Cs2SrSn2Se2S2 (C2/m)

This crystal was modelled from Cs2SrSn2Se4 (C2/m) by replacing 50% of the Se by S in an ordered pattern.

Method
We optimised the atoms and lattice with plane-wave HSE06 in our DFT code, keeping the symmetry. For comparison we relaxed it with r2SCAN (our DFT code) and the machine-learned potential PET-MAD-S 1.6.

Computing times, on virtual CPUs of a shared AMD EPYC server
Method | k-points | One run
HSE06 (our DFT code) | 4×2×4 | 57 s on 2 CPUs
r2SCAN (our DFT code) | 6×3×6 | 84 s on 1 CPU
SCAN (VASP) | 6×3×6 | not given
TASK (VASP) | 6×3×6 | not given
DD-r2SCANH (VASP) | 3×2×3 | not given
PET-MAD-S 1.6 | n/a | under 1 s on 1 CPU
One run is the wall time to compute the 9-atom cell from scratch, at fixed geometry with those k-points, plus any analysis of its bands, orbitals and charges, which differs between methods. One run of DD-r2SCANH (VASP) leaves out the run for its permittivity. Semilocal runs correct the energies, forces and stresses of HSE06 (our DFT code) for a coarse k-mesh, and a single run's time leaves them out.

The formation energy's elemental references include the S8 molecule. The HSE06 k-mesh is coarse, which can put its gap about 0.05 eV off.

Properties
Property | HSE06 | r2SCAN | PET-MAD-S 1.6
Band gap (eV) | 1.55 | 1.33 | n/a
Formation energy (eV/atom) | −1.179 | −1.282 | −1.285
Volume per atom (Å³) | 34.46 | 34.19 | 33.94
Bulk modulus (GPa) | n/a | n/a | 21
Harmonic-mean electron mass (m_e) | n/a | 0.501 | n/a
Shear modulus (GPa) | n/a | n/a | 11

In HSE06 the gap is indirect. PBEsol in our DFT code disagrees on the harmonic-mean electron mass, giving 0.328 m_e. The hybrid DD-r2SCANH in the program VASP disagrees on the band gap, giving 2.06 eV.

Stability
At 0 K, HSE06 finds no imaginary vibration at the zone centre.

Structure
The crystal is monoclinic (C2/m). Its primitive cell in POSCAR format:
Cs2SrSn2Se2S2
1.0
0 4.1652 0
-4.3891 0 7.6006
9.774 -2.0826 0.0387
Se S Sr Sn Cs
2 2 1 2 2
Direct
0.1817 0.2307 0.3634
0.8183 0.7693 0.6366
0.4698 0.2057 0.9396
0.5302 0.7943 0.0604
0 0 0
0.3253 0.9824 0.6506
0.6747 0.0176 0.3494
0.1186 0.5605 0.2372
0.8814 0.4395 0.7628